CsRb2MnO4 (I-4)

CsRb2MnO4 was built from CsRb2ReO4 (I-4) by replacing Re by Mn.

Method
VASP relaxed the cell in HSE06, with PBE PAW potentials (O, Mn_pv, Rb_sv, Cs_sv), a 520 eV cutoff, Gaussian smearing of 0.02 eV, 25% exact exchange screened at 0.2 1/Å, and energies, forces and stresses corrected to twice the k-points along each axis by r2SCAN's change. That geometry also served for G0W0@r2SCAN (VASP).

Computing times, on virtual CPUs of a shared Intel Xeon server
Method | k-points | One run
HSE06 (VASP) | 3×3×3 | 12 min on 16 CPUs
r2SCAN (VASP) | 5×5×5 | 8.1 min on 2 CPUs
mBJ (VASP) | 5×5×5 | 28 min on 2 CPUs
G0W0@r2SCAN (VASP) | 4×4×4 | 66 min on 16 CPUs
evGW0@r2SCAN (VASP) | 2×2×2 | 12 min on 16 CPUs
One run is the wall time to compute the 8-atom cell from scratch, at fixed geometry with those k-points, plus any analysis of its bands, orbitals and charges, which differs between methods. Semilocal runs correct the energies, forces and stresses of HSE06 (VASP) for a coarse k-mesh, and a single run's time leaves them out.

The cell's proportions changed by 49% as it relaxed. A machine-learned potential finds that this structure, once disturbed, distorts and gains at least 51 meV per atom. The G0W0@r2SCAN gap is rough, as its basis and k-mesh aren't fully converged. The formation energy's elemental references include antiferromagnetic fcc Mn. The HSE06 k-mesh is coarse, which can put its gap about 0.05 eV off. Bulk CsRb2MnO4 was computed with parallel spins. At its relaxed geometry under PBEsol, one antiparallel start ends within 15 meV per magnetic atom, so the true order is left open.

Properties
Band gap (eV): HSE06 gives 3.48, G0W0@r2SCAN gives 2.97
Formation energy (eV/atom): HSE06 gives −1.506
Spin moment per atom (μB): HSE06 gives 0.25
Volume per atom (Å³): HSE06 gives 23.56

In HSE06 the valence edge is mainly O p and Mn d. The self-consistent evGW0@r2SCAN in the program VASP gives a band gap of 3.09 eV. PBEsol+SOC in the program VASP disagrees on the band gap, giving 1.08 eV. PBEsol in the program VASP disagrees on the band gap, giving 1.14 eV. r2SCAN-L in the program VASP has no result, as it failed a test of convergence. PBEsol+DMFT in the program w2dynamics has no result, as its self-consistent loop didn't settle.

Stability
At 0 K, PBEsol in the program VASP finds a vibration that is very soft or unstable.

Structure
The crystal is tetragonal (I-4). Its primitive cell in extended XYZ format, in Å:
8
Lattice="-2.9284 2.9284 5.4955 2.9284 -2.9284 5.4955 2.9284 2.9284 -5.4955" pbc="T T T"
O -0.907 1.879 3.716
O 1.05 2.022 1.779
O 3.835 1.05 -1.779
O 1.879 0.907 7.275
Rb 0 0 5.495
Rb 2.928 0 2.748
Cs 0 0 0
Mn 0 2.928 2.748